Relaxed structures: PdAs2O6

Films of PdAs2O6 with (11-20) faces were cut to different thicknesses. Each has the bulk's composition, and bare surfaces. Indices refer to the conventional cell of the ordered crystal (P-31m). The in-plane lattice was held at the bulk's, and all atoms relaxed.

The (11-20) surface of PdAs2O6 (P-31m), 7.4 Å film, relaxed in r2SCAN (VASP):
27
Lattice="4.6524 0 0 0 8.4078 0 0 0 19.6975" pbc="T T F"
O 0.787 2.636 6.548
O 0.787 5.771 6.548
O 0.528 0 6.935
O 2.799 0 7.447
As 1.579 1.4 7.41
Pd 4.273 4.204 7.395
As 1.579 7.007 7.41
O 3.022 2.619 8.15
O 3.022 5.789 8.15
O 1.145 1.508 9.145
O 1.145 6.899 9.145
O 1.215 4.204 9.411
Pd 0 0 9.849
As 2.326 2.845 9.849
As 2.326 5.562 9.849
O 3.437 4.204 10.287
O 3.507 1.508 10.553
O 3.507 6.899 10.553
O 1.63 2.619 11.547
O 1.63 5.789 11.547
O 1.853 0 12.25
As 3.074 1.4 12.288
Pd 0.379 4.204 12.302
As 3.074 7.007 12.288
O 4.124 0 12.762
O 3.865 2.636 13.149
O 3.865 5.771 13.149

The (11-20) surface of PdAs2O6 (P-31m), 7.4 Å film, relaxed in PBEsol (Quantum ESPRESSO):
27
Lattice="4.6022 0 0 0 8.4935 0 0 0 19.6975" pbc="T T F"
O 0.739 2.68 6.523
O 0.739 5.814 6.523
O 0.581 0 6.769
As 1.593 1.42 7.368
Pd 4.265 4.247 7.408
As 1.593 7.073 7.368
O 2.832 0 7.524
O 3.033 2.664 8.133
O 3.033 5.83 8.133
O 1.102 1.522 9.12
O 1.102 6.972 9.12
O 1.18 4.247 9.373
Pd 0 0 9.849
As 2.301 2.871 9.849
As 2.301 5.623 9.849
O 3.423 4.247 10.324
O 3.5 1.522 10.578
O 3.5 6.972 10.578
O 1.569 2.664 11.564
O 1.569 5.83 11.564
O 1.771 0 12.174
As 3.009 1.42 12.329
Pd 0.337 4.247 12.289
As 3.009 7.073 12.329
O 4.021 0 12.928
O 3.863 2.68 13.175
O 3.863 5.814 13.175
